Relaxed structures: K2Li4AsSb

In K2Li4AsSb, every K atom was replaced by Na or Cs. Each began in the structure of K2Li4AsSb, and the atoms and the lattice relaxed within its symmetry.

K2Li4AsSb (Pmm2), relaxed in PBEsol+D3 (GPAW):
{"group": "Pmm2", "cell": {"a": 4.557, "b": 6.751, "c": 6.272}, "sites": [["As", "1c", 0.5, 0, 0.4285], ["K", "1a", 0, 0, 0.9985], ["K", "1d", 0.5, 0.5, 0.2118], ["Li", "2g", 0, 0.1904, 0.4882], ["Li", "2h", 0.5, 0.2894, 0.6953], ["Sb", "1b", 0, 0.5, 0.7779]]}

K2Li4AsSb (Pmm2), relaxed in r2SCAN (VASP):
{"group": "Pmm2", "cell": {"a": 4.592, "b": 6.894, "c": 6.391}, "sites": [["As", "1c", 0.5, 0, 0.4355], ["K", "1a", 0, 0, 0.0033], ["K", "1d", 0.5, 0.5, 0.2122], ["Li", "2g", 0, 0.1854, 0.4924], ["Li", "2h", 0.5, 0.2913, 0.6895], ["Sb", "1b", 0, 0.5, 0.7691]]}

K2Li4AsSb (Pmm2), relaxed in WC (SIESTA):
{"group": "Pmm2", "cell": {"a": 4.629, "b": 6.794, "c": 6.398}, "sites": [["As", "1c", 0.5, 0, 0.4234], ["K", "1a", 0, 0, 0.0004], ["K", "1d", 0.5, 0.5, 0.2122], ["Li", "2g", 0, 0.1925, 0.4873], ["Li", "2h", 0.5, 0.2873, 0.6963], ["Sb", "1b", 0, 0.5, 0.7805]]}

Na2Li4AsSb (Pmm2), relaxed in r2SCAN (VASP):
{"group": "Pmm2", "cell": {"a": 4.581, "b": 6.038, "c": 6.027}, "sites": [["As", "1c", 0.5, 0, 0.3811], ["Li", "2g", 0, 0.2156, 0.4634], ["Li", "2h", 0.5, 0.2665, 0.7159], ["Na", "1a", 0, 0, 0.019], ["Na", "1d", 0.5, 0.5, 0.1966], ["Sb", "1b", 0, 0.5, 0.8283]]}

Cs2Li4AsSb (Pmm2), relaxed in PBEsol (VASP):
{"group": "Pmm2", "cell": {"a": 4.621, "b": 7.197, "c": 6.839}, "sites": [["As", "1c", 0.5, 0, 0.4637], ["Cs", "1a", 0, 0, 0.007], ["Cs", "1d", 0.5, 0.5, 0.2029], ["Li", "2g", 0, 0.1779, 0.5119], ["Li", "2h", 0.5, 0.3008, 0.6734], ["Sb", "1b", 0, 0.5, 0.7396]]}

Cs2Li4AsSb (Pmm2), relaxed in PBEsol+D3 (GPAW):
{"group": "Pmm2", "cell": {"a": 4.59, "b": 7.131, "c": 6.789}, "sites": [["As", "1c", 0.5, 0, 0.4633], ["Cs", "1a", 0, 0, 0.007], ["Cs", "1d", 0.5, 0.5, 0.2007], ["Li", "2g", 0, 0.1784, 0.5119], ["Li", "2h", 0.5, 0.3011, 0.6735], ["Sb", "1b", 0, 0.5, 0.7419]]}

Cs2Li4AsSb (Pmm2), relaxed in WC (SIESTA):
{"group": "Pmm2", "cell": {"a": 4.666, "b": 7.205, "c": 6.846}, "sites": [["As", "1c", 0.5, 0, 0.4566], ["Cs", "1a", 0, 0, 0.003], ["Cs", "1d", 0.5, 0.5, 0.2078], ["Li", "2g", 0, 0.181, 0.5064], ["Li", "2h", 0.5, 0.2984, 0.6787], ["Sb", "1b", 0, 0.5, 0.7461]]}
